Relaxed structures: Mg6TiO8

One point defect at a time was put into Mg6TiO8: O vacancy (6-fold site); Ti interstitial; H interstitial. The perfect cell has 30 atoms. Its lattice was held, and the atoms relaxed.

Mg6TiO8 (Fm-3m), relaxed in vdW-DF3-opt2 (Quantum ESPRESSO):
{"group": "Fm-3m", "cell": {"a": 8.444}, "sites": [["Mg", "24d", 0, 0.25, 0.25], ["O", "8c", 0.25, 0.25, 0.25], ["O", "24e", 0, 0, 0.2321], ["Ti", "4a", 0, 0, 0]]}

A neutral O vacancy (6-fold site) in Mg6TiO8 (Fm-3m), 30-atom cell, relaxed in r2SCAN (our DFT code):
{"group": "P-4m2", "cell": {"a": 5.959, "c": 8.427}, "sites": [["Mg", "2e", 0, 0, 0.2524], ["Mg", "2f", 0.5, 0.5, 0.2508], ["Mg", "4h", 0.2516, 0.2516, 0], ["Mg", "4i", 0.2502, 0.2502, 0.5], ["O", "1b", 0.5, 0.5, 0], ["O", "1c", 0.5, 0.5, 0.5], ["O", "1d", 0, 0, 0.5], ["O", "2g", 0, 0.5, 0.0189], ["O", "2g", 0, 0.5, 0.4827], ["O", "8l", 0.2322, 0.2684, 0.2505], ["Ti", "2g", 0, 0.5, 0.2507]]}

A neutral O vacancy (6-fold site) in Mg6TiO8 (Fm-3m), 30-atom cell, relaxed in PBEsol (our DFT code):
{"group": "P-4m2", "cell": {"a": 5.965, "c": 8.436}, "sites": [["Mg", "2e", 0, 0, 0.2523], ["Mg", "2f", 0.5, 0.5, 0.2508], ["Mg", "4h", 0.2516, 0.2516, 0], ["Mg", "4i", 0.2502, 0.2502, 0.5], ["O", "1b", 0.5, 0.5, 0], ["O", "1c", 0.5, 0.5, 0.5], ["O", "1d", 0, 0, 0.5], ["O", "2g", 0, 0.5, 0.0192], ["O", "2g", 0, 0.5, 0.4826], ["O", "8l", 0.2319, 0.2684, 0.2504], ["Ti", "2g", 0, 0.5, 0.2509]]}

A neutral O vacancy (6-fold site) in Mg6TiO8 (Fm-3m), 30-atom cell, relaxed in vdW-DF3-opt2 (Quantum ESPRESSO):
{"group": "P-4m2", "cell": {"a": 5.971, "c": 8.444}, "sites": [["Mg", "2e", 0, 0, 0.252], ["Mg", "2f", 0.5, 0.5, 0.2507], ["Mg", "4h", 0.2513, 0.2513, 0], ["Mg", "4i", 0.2502, 0.2502, 0.5], ["O", "1b", 0.5, 0.5, 0], ["O", "1c", 0.5, 0.5, 0.5], ["O", "1d", 0, 0, 0.5], ["O", "2g", 0, 0.5, 0.0187], ["O", "2g", 0, 0.5, 0.4831], ["O", "8l", 0.2324, 0.268, 0.2504], ["Ti", "2g", 0, 0.5, 0.2509]]}

A neutral O vacancy (6-fold site) in Mg6TiO8 (Fm-3m), 30-atom cell, relaxed in r2SCAN+rVV10 (our DFT code):
{"group": "P-4m2", "cell": {"a": 5.944, "c": 8.407}, "sites": [["Mg", "2e", 0, 0, 0.2522], ["Mg", "2f", 0.5, 0.5, 0.2508], ["Mg", "4h", 0.2515, 0.2515, 0], ["Mg", "4i", 0.2502, 0.2502, 0.5], ["O", "1b", 0.5, 0.5, 0], ["O", "1c", 0.5, 0.5, 0.5], ["O", "1d", 0, 0, 0.5], ["O", "2g", 0, 0.5, 0.0185], ["O", "2g", 0, 0.5, 0.4831], ["O", "8l", 0.2325, 0.268, 0.2505], ["Ti", "2g", 0, 0.5, 0.2508]]}

A neutral Ti interstitial in Mg6TiO8 (Fm-3m), 30-atom cell, spin-polarized, relaxed in r2SCAN (our DFT code):
31
Lattice="-4.2136 -2.9794 -2.9794 4.2136 -2.9794 -2.9794 0 -5.9589 5.9589" pbc="T T T"
O 0 -7.371 -4.434
Mg 0 -8.89 -2.982
O -2.121 -5.855 -2.978
O 2.121 -5.855 -2.978
Ti 0 -5.825 -2.939
O 0 -10.337 -1.494
O 0 -7.456 -1.51
Mg -2.135 -7.386 -1.491
Mg 2.135 -7.386 -1.491
Mg -2.075 -4.326 -1.519
Mg 2.075 -4.326 -1.519
O 0 -4.384 -1.428
Ti 0 -5.889 -0.102
Mg 0 -2.853 -0.067
Ti 0 -11.8 0.048
O -2.114 -8.849 0.003
O 2.114 -8.849 0.003
O -2.122 -5.866 -0.03
O 2.122 -5.866 -0.03
Mg 0 -8.857 0.068
O 0 -7.236 1.374
Mg -2.118 -10.308 1.493
O 0 -10.321 1.45
Mg 2.118 -10.308 1.493
Mg -2.061 -7.391 1.525
Mg 2.061 -7.391 1.525
O 0 -4.364 1.48
O -2.259 -8.834 3.003
O 2.259 -8.834 3.003
Mg 0 -5.946 2.994
O 0 -7.277 4.551

A neutral Ti interstitial in Mg6TiO8 (Fm-3m), 30-atom cell, spin-polarized, relaxed in PBEsol (our DFT code):
31
Lattice="-4.2181 -2.9827 -2.9827 4.2181 -2.9827 -2.9827 0 -5.9653 5.9653" pbc="T T T"
Ti 0 -5.858 -5.754
O 0 -7.455 -4.463
Ti 0 -5.862 -3.076
Mg 0 -8.908 -2.987
O -2.094 -5.874 -2.996
O 2.094 -5.874 -2.996
O 0 -10.335 -1.467
O 0 -7.429 -1.536
Mg -2.045 -4.345 -1.541
Mg 2.045 -4.345 -1.541
O 0 -4.404 -1.43
Ti 0 -5.904 -0.13
Mg 0 -2.869 -0.081
O -2.119 -8.849 0.005
O 2.119 -8.849 0.005
O -2.108 -5.879 -0.042
O 2.108 -5.879 -0.042
Mg 0 -8.856 0.059
O 0 -7.223 1.363
Mg -2.149 -10.299 1.505
O 0 -10.283 1.472
Mg 2.149 -10.299 1.505
Mg -2.076 -7.403 1.541
Mg 2.076 -7.403 1.541
Mg -2.078 -4.416 1.478
O 0 -4.389 1.458
Mg 2.078 -4.416 1.478
O -2.253 -8.832 3.026
O 2.253 -8.832 3.026
Mg 0 -5.941 3.022
O 0 -7.244 4.615

A neutral Ti interstitial in Mg6TiO8 (Fm-3m), 30-atom cell, spin-polarized, relaxed in r2SCAN+rVV10 (our DFT code):
31
Lattice="-4.2033 -2.9722 -2.9722 4.2033 -2.9722 -2.9722 0 -5.9444 5.9444" pbc="T T T"
O 0 -7.355 -4.423
Mg 0 -8.87 -2.975
O -2.117 -5.842 -2.97
O 2.117 -5.842 -2.97
Ti 0 -5.811 -2.931
O 0 -10.312 -1.49
Mg -2.128 -7.368 -1.488
O 0 -7.44 -1.506
Mg 2.128 -7.368 -1.488
Mg -2.069 -4.316 -1.515
Mg 2.069 -4.316 -1.515
O 0 -4.369 -1.428
Ti 0 -5.874 -0.104
Mg 0 -2.847 -0.067
O -2.109 -8.827 0.003
O 2.109 -8.827 0.003
O -2.118 -5.852 -0.031
O 2.118 -5.852 -0.031
Ti 0 -11.772 0.05
Mg 0 -8.835 0.067
O 0 -10.292 1.45
O 0 -7.221 1.372
Mg -2.113 -10.283 1.49
Mg 2.113 -10.283 1.49
Mg -2.055 -7.373 1.521
Mg 2.055 -7.373 1.521
O 0 -4.355 1.476
O -2.251 -8.813 2.996
O 2.251 -8.813 2.996
Mg 0 -5.932 2.986
O 0 -7.26 4.539

A neutral H interstitial in Mg6TiO8 (Fm-3m), 30-atom cell, spin-polarized, relaxed in r2SCAN (our DFT code):
{"group": "P4mm", "cell": {"a": 5.959, "c": 8.427}, "sites": [["H", "1a", 0, 0, 0.6251], ["Mg", "2c", 0, 0.5, 0.0053], ["Mg", "2c", 0, 0.5, 0.5057], ["Mg", "4d", 0.2511, 0.2511, 0.2547], ["Mg", "4d", 0.2591, 0.2591, 0.7589], ["O", "1a", 0, 0, 0.2415], ["O", "1a", 0, 0, 0.7411], ["O", "1b", 0.5, 0.5, 0.2702], ["O", "1b", 0.5, 0.5, 0.7413], ["O", "2c", 0, 0.5, 0.2547], ["O", "2c", 0, 0.5, 0.7559], ["O", "4d", 0.2332, 0.2332, 0.0018], ["O", "4d", 0.2651, 0.2651, 0.507], ["Ti", "1a", 0, 0, 0.0136], ["Ti", "1b", 0.5, 0.5, 0.5026]]}

A neutral H interstitial in Mg6TiO8 (Fm-3m), 30-atom cell, spin-polarized, relaxed in PBEsol (our DFT code):
{"group": "P4mm", "cell": {"a": 5.965, "c": 8.436}, "sites": [["H", "1a", 0, 0, 0.623], ["Mg", "2c", 0, 0.5, 0.0054], ["Mg", "2c", 0, 0.5, 0.5059], ["Mg", "4d", 0.2513, 0.2513, 0.2553], ["Mg", "4d", 0.2586, 0.2586, 0.7585], ["O", "1a", 0, 0, 0.2406], ["O", "1a", 0, 0, 0.7406], ["O", "1b", 0.5, 0.5, 0.2704], ["O", "1b", 0.5, 0.5, 0.7411], ["O", "2c", 0, 0.5, 0.2546], ["O", "2c", 0, 0.5, 0.7562], ["O", "4d", 0.2324, 0.2324, 0.0019], ["O", "4d", 0.2647, 0.2647, 0.507], ["Ti", "1a", 0, 0, 0.0142], ["Ti", "1b", 0.5, 0.5, 0.5029]]}

A neutral H interstitial in Mg6TiO8 (Fm-3m), 30-atom cell, spin-polarized, relaxed in r2SCAN+rVV10 (our DFT code):
{"group": "P4mm", "cell": {"a": 5.944, "c": 8.407}, "sites": [["H", "1a", 0, 0, 0.6245], ["Mg", "2c", 0, 0.5, 0.0054], ["Mg", "2c", 0, 0.5, 0.5056], ["Mg", "4d", 0.251, 0.251, 0.2546], ["Mg", "4d", 0.259, 0.259, 0.759], ["O", "1a", 0, 0, 0.2418], ["O", "1a", 0, 0, 0.741], ["O", "1b", 0.5, 0.5, 0.2698], ["O", "1b", 0.5, 0.5, 0.7416], ["O", "2c", 0, 0.5, 0.2548], ["O", "2c", 0, 0.5, 0.7559], ["O", "4d", 0.2337, 0.2337, 0.0019], ["O", "4d", 0.2647, 0.2647, 0.5071], ["Ti", "1a", 0, 0, 0.0132], ["Ti", "1b", 0.5, 0.5, 0.5026]]}
